TaAu2Cu (P4mm)

The starting structure is a calculated one from the Alexandria database (agm003170576).

Method
r2SCAN: meta-GGA DFT (our DFT code), gave the structure
PBEsol: plane-wave DFT (our DFT code), relaxed for itself

Computing times, on virtual CPUs of a shared AMD EPYC server
Method | k-points | One run
r2SCAN (our DFT code) | 13×13×5 | 54 s on 1 CPU
r2SCAN (VASP) | 13×13×5 | not given
PBEsol (our DFT code) | 13×13×5 | 36 s on 1 CPU
MS-PBEl (VASP) | 13×13×5 | not given
MS2 (GPAW) | 13×13×5 | not given
HSE06 (our DFT code) | 11×11×4 | 54 s on 4 CPUs
One run is the wall time to compute the 4-atom cell from scratch, at fixed geometry with those k-points, plus any analysis of its bands, orbitals and charges, which differs between methods.

The plasma energy is the unscreened one, from the bands' slopes on the Fermi surface, which was sampled on a fine grid of its own, and not on the k-mesh. It is not the plasmon's energy, which is shifted by transitions between bands. Among metals that have been measured, Drude fits to optical data mostly come within 10% of such values for simple and noble metals. They are up to about 40% lower for transition metals and their compounds, and lower still for strongly correlated ones. The mean over directions is a root mean square. Spin-orbit coupling can matter with Au and Ta: in tests on metals with 5d elements, it lowered the plasma energy by 5% typically and 17% at most. The product ρλ of resistivity and mean free path follows from the Fermi surface alone, which was sampled on a fine grid of its own, and not on the k-mesh. It assumes one mean free path λ for all electrons, and gives neither ρ nor λ by itself. The smaller it is, the less resistivity a thin film's or wire's surfaces add. As a guide to real films it is rough: among metals that have been measured, fits to resistivity against thickness match it for some, and are larger for most, at times tenfold. The mean over directions is a harmonic one, and can be far from the value in any one direction: here the values in the basal plane and along c differ by a factor of up to 2.0. Spin-orbit coupling can matter with Au and Ta: in tests on W and Pt, it raised ρλ by 10 to 25%.

Structure
The crystal is tetragonal (P4mm). Its primitive cell in POSCAR format:
TaAu2Cu
1.0
2.8705 0 0
0 2.8705 0
0 0 7.7931
Cu Ta Au
1 1 2
Direct
0.5 0.5 0.2325
0 0 0.0005
0 0 0.4565
0.5 0.5 0.7373

Stability
At 0 K, PBEsol finds no imaginary vibration in a supercell of 200 atoms.

Properties
Property | Method and value
Formation energy (eV/atom) | r2SCAN gives −0.013, PBEsol gives −0.030
Volume per atom (Å³) | r2SCAN gives 16.05, PBEsol gives 15.69
Drude plasma energy (mean over directions), in eV | r2SCAN gives 5.97, PBEsol gives 6.00
Resistivity times mean free path, ρλ (mean over directions), in 10⁻¹⁶ Ω m² | r2SCAN gives 9.1, PBEsol gives 8.7

It has no band gap in r2SCAN. It has none in HSE06 either. The machine-learned potential SevenNet-l3i5 has no result, as it relaxes the crystal to another structure.